Relaxed structures: ZrN

In ZrN, one N atom in 16 was replaced by C, P or S. All runs used one cell of 32 atoms, in which the atoms and the lattice relaxed.

S substituting for N in ZrN (Fm-3m), 1 in 16, relaxed in r2SCAN (VASP):
{"group": "Im-3m", "cell": {"a": 9.269}, "sites": [["N", "6b", 0, 0, 0.5], ["N", "24h", 0, 0.25, 0.25], ["S", "2a", 0, 0, 0], ["Zr", "8c", 0.25, 0.25, 0.25], ["Zr", "12d", 0, 0.25, 0.5], ["Zr", "12e", 0, 0, 0.2692]]}
